Relaxed structures: Ti3Se4

In Ti3Se4, one Ti atom in 12 was replaced by Ge, Y or Re. All runs used one cell of 28 atoms, in which the atoms and the lattice relaxed.

Ti3Se4 (P63/m), relaxed in r2SCAN+rVV10:
{"group": "P6_3/m", "cell": {"a": 9.84, "c": 3.565}, "sites": [["Se", "2d", "1/3", "2/3", 0.75], ["Se", "6h", 0.049, 0.3508, 0.25], ["Ti", "6h", 0.1311, 0.6421, 0.25]]}

Ge substituting for Ti in Ti3Se4 (P63/m), 1 in 12, relaxed in r2SCAN:
28
Lattice="0 0 -7.269 5.0045 -8.7919 0 -4.8543 -8.7055 0" pbc="T T T"
Se 0.148 -11.615 -6.36
Se 1.621 -8.371 -6.36
Ge -0.935 -7.855 -6.36
Se -2.993 -5.858 -6.36
Ti 1.922 -5.549 -6.36
Ti -1.059 -4.18 -6.36
Se 1.317 -3.08 -6.36
Se -1.15 -14.391 -4.551
Ti -1.727 -11.913 -4.56
Se 0.024 -5.82 -4.551
Ti 1.21 -13.167 -4.498
Se 3.111 -11.428 -4.509
Ti 0.896 -9.941 -4.43
Se -1.59 -9.267 -4.395
Se 0.106 -11.696 -2.726
Se 1.798 -8.294 -2.726
Ti -0.657 -7.554 -2.726
Se -2.903 -6.02 -2.726
Ti 1.877 -5.627 -2.726
Ti -1.03 -4.275 -2.726
Se 1.341 -3.138 -2.726
Se -1.59 -9.267 -1.056
Ti 1.21 -13.167 -0.954
Ti 0.896 -9.941 -1.022
Se -1.15 -14.391 -0.901
Ti -1.727 -11.913 -0.892
Se 3.111 -11.428 -0.943
Se 0.024 -5.82 -0.901

Ge substituting for Ti in Ti3Se4 (P63/m), 1 in 12, relaxed in PBEsol:
28
Lattice="0 0 -7.0964 4.9763 -8.6995 0 -4.7902 -8.5931 0" pbc="T T T"
Se 0.18 -11.493 -6.209
Se 1.66 -8.22 -6.209
Ge -0.913 -7.738 -6.209
Se -2.949 -5.856 -6.209
Ti 1.933 -5.484 -6.209
Ti -1.079 -4.126 -6.209
Se 1.273 -3.043 -6.209
Ti -1.695 -11.787 -4.461
Se 0.028 -5.749 -4.453
Se -1.066 -14.235 -4.439
Ti 1.266 -13.022 -4.398
Se 3.101 -11.251 -4.403
Ti 0.901 -9.809 -4.352
Se -1.583 -9.189 -4.282
Se 0.138 -11.564 -2.661
Se 1.805 -8.169 -2.661
Ti -0.641 -7.482 -2.661
Se -2.857 -5.99 -2.661
Ti 1.889 -5.541 -2.661
Ti -1.043 -4.216 -2.661
Se 1.303 -3.089 -2.661
Ti 0.901 -9.809 -0.97
Se -1.583 -9.189 -1.04
Se -1.066 -14.235 -0.883
Ti 1.266 -13.022 -0.925
Ti -1.695 -11.787 -0.862
Se 3.101 -11.251 -0.92
Se 0.028 -5.749 -0.869

Y substituting for Ti in Ti3Se4 (P63/m), 1 in 12, relaxed in r2SCAN:
28
Lattice="0 0 -7.2794 5.0236 -8.8138 0 -4.8606 -8.7202 0" pbc="T T T"
Se 0.144 -11.659 -6.369
Se 1.773 -8.394 -6.369
Y -0.925 -7.646 -6.369
Se -3.051 -5.889 -6.369
Ti 1.955 -5.645 -6.369
Ti -1.088 -4.206 -6.369
Se 1.34 -3.165 -6.369
Se -1.13 -14.416 -4.546
Ti 1.231 -13.179 -4.487
Ti -1.728 -11.939 -4.533
Se 3.12 -11.447 -4.532
Ti 0.9 -9.955 -4.475
Se 0.043 -5.805 -4.521
Se -1.619 -9.334 -4.383
Se 0.129 -11.697 -2.73
Se 1.78 -8.326 -2.73
Ti -0.687 -7.61 -2.73
Se -2.907 -6.023 -2.73
Ti 1.918 -5.646 -2.73
Ti -1.063 -4.253 -2.73
Se 1.332 -3.167 -2.73
Se -1.619 -9.334 -1.076
Ti 1.231 -13.179 -0.973
Ti 0.9 -9.955 -0.984
Se -1.13 -14.416 -0.914
Ti -1.728 -11.939 -0.927
Se 3.12 -11.447 -0.927
Se 0.043 -5.805 -0.938

Y substituting for Ti in Ti3Se4 (P63/m), 1 in 12, relaxed in PBEsol:
28
Lattice="0 0 -7.101 4.9792 -8.7314 0 -4.8051 -8.6316 0" pbc="T T T"
Se 0.152 -11.55 -6.213
Se 1.812 -8.273 -6.213
Y -0.873 -7.582 -6.213
Se -3.018 -5.889 -6.213
Ti 1.939 -5.587 -6.213
Ti -1.099 -4.182 -6.213
Se 1.287 -3.129 -6.213
Se -1.068 -14.285 -4.434
Ti 1.255 -13.056 -4.393
Ti -1.712 -11.84 -4.431
Se 3.086 -11.295 -4.43
Ti 0.887 -9.837 -4.39
Se 0.044 -5.74 -4.407
Se -1.625 -9.274 -4.28
Se 0.14 -11.581 -2.663
Se 1.779 -8.217 -2.663
Ti -0.681 -7.552 -2.663
Se -2.869 -5.995 -2.663
Ti 1.919 -5.569 -2.663
Ti -1.074 -4.199 -2.663
Se 1.288 -3.119 -2.663
Se -1.625 -9.274 -1.046
Se -1.068 -14.285 -0.891
Ti 1.255 -13.056 -0.933
Ti -1.712 -11.84 -0.894
Se 3.086 -11.295 -0.896
Ti 0.887 -9.837 -0.935
Se 0.044 -5.74 -0.919

Re substituting for Ti in Ti3Se4 (P63/m), 1 in 12, relaxed in r2SCAN:
28
Lattice="0 0 -7.151 4.83 -8.422 0 -5.0353 -8.5409 0" pbc="T T T"
Se -0.171 -11.297 -6.257
Se 1.74 -8.07 -6.257
Re -0.715 -7.461 -6.257
Se -2.959 -5.979 -6.257
Ti 1.798 -5.423 -6.257
Ti -1.13 -4.197 -6.257
Se 1.194 -2.941 -6.257
Ti 0.563 -9.475 -4.559
Se -1.395 -14.008 -4.476
Ti 0.961 -12.812 -4.477
Ti -2.028 -11.543 -4.475
Se 2.786 -11.031 -4.472
Se -1.882 -8.851 -4.487
Se -0.029 -5.68 -4.465
Se -0.15 -11.252 -2.682
Se 1.615 -8.091 -2.682
Ti -0.854 -7.412 -2.682
Se -3.033 -5.956 -2.682
Ti 1.831 -5.454 -2.682
Ti -1.186 -4.184 -2.682
Se 1.195 -2.962 -2.682
Se -1.395 -14.008 -0.887
Ti 0.961 -12.812 -0.887
Ti -2.028 -11.543 -0.888
Se 2.786 -11.031 -0.891
Se -1.882 -8.851 -0.876
Se -0.029 -5.68 -0.898
Ti 0.563 -9.475 -0.804

Re substituting for Ti in Ti3Se4 (P63/m), 1 in 12, relaxed in PBEsol:
28
Lattice="0 0 -6.9719 4.8115 -8.3524 0 -4.9783 -8.4486 0" pbc="T T T"
Se -0.144 -11.201 -6.1
Se 1.742 -7.973 -6.1
Re -0.705 -7.381 -6.1
Se -2.927 -5.964 -6.1
Ti 1.82 -5.353 -6.1
Ti -1.161 -4.146 -6.1
Se 1.154 -2.905 -6.1
Se -1.311 -13.886 -4.363
Ti 1.017 -12.691 -4.365
Ti -2 -11.458 -4.36
Se 2.784 -10.878 -4.359
Ti 0.575 -9.399 -4.429
Se -1.865 -8.797 -4.366
Se -0.016 -5.605 -4.357
Se -0.122 -11.159 -2.614
Se 1.64 -7.982 -2.614
Ti -0.816 -7.331 -2.614
Se -2.987 -5.941 -2.614
Ti 1.842 -5.382 -2.614
Ti -1.196 -4.142 -2.614
Se 1.154 -2.926 -2.614
Se -1.311 -13.886 -0.866
Ti 1.017 -12.691 -0.864
Ti -2 -11.458 -0.869
Se 2.784 -10.878 -0.87
Se -1.865 -8.797 -0.863
Se -0.016 -5.605 -0.872
Ti 0.575 -9.399 -0.8

Re substituting for Ti in Ti3Se4 (P63/m), 1 in 12, relaxed in r2SCAN+rVV10:
28
Lattice="0 0 -7.1176 4.8068 -8.3782 0 -5.0096 -8.4956 0" pbc="T T T"
Se -0.169 -11.239 -6.228
Se 1.746 -8.025 -6.228
Re -0.712 -7.424 -6.228
Se -2.949 -5.962 -6.228
Ti 1.795 -5.39 -6.228
Ti -1.131 -4.172 -6.228
Se 1.177 -2.912 -6.228
Se -1.375 -13.947 -4.455
Ti 0.963 -12.746 -4.454
Ti -2.021 -11.487 -4.454
Se 2.778 -10.956 -4.451
Ti 0.559 -9.423 -4.535
Se -1.889 -8.809 -4.466
Se -0.028 -5.649 -4.444
Se -0.148 -11.193 -2.669
Se 1.625 -8.046 -2.669
Ti -0.846 -7.377 -2.669
Se -3.022 -5.941 -2.669
Ti 1.826 -5.422 -2.669
Ti -1.185 -4.16 -2.669
Se 1.178 -2.934 -2.669
Se -1.375 -13.947 -0.883
Ti 0.963 -12.746 -0.885
Ti -2.021 -11.487 -0.885
Se 2.778 -10.956 -0.887
Se -1.889 -8.809 -0.872
Se -0.028 -5.649 -0.894
Ti 0.559 -9.423 -0.803
